Relaxed structures: HgZnTe2

In HgZnTe2, every Te atom was replaced by S or Se. Each began in the structure of HgZnTe2, and the atoms and the lattice relaxed within its symmetry.

HgZnSe2 (P3m1), relaxed in WC (GPAW):
{"group": "P3m1", "cell": {"a": 4.14, "c": 6.885}, "sites": [["Hg", "1c", "2/3", "1/3", 0.0103], ["Se", "1a", 0, 0, 0.8507], ["Se", "1c", "2/3", "1/3", 0.3922], ["Zn", "1a", 0, 0, 0.4967]]}
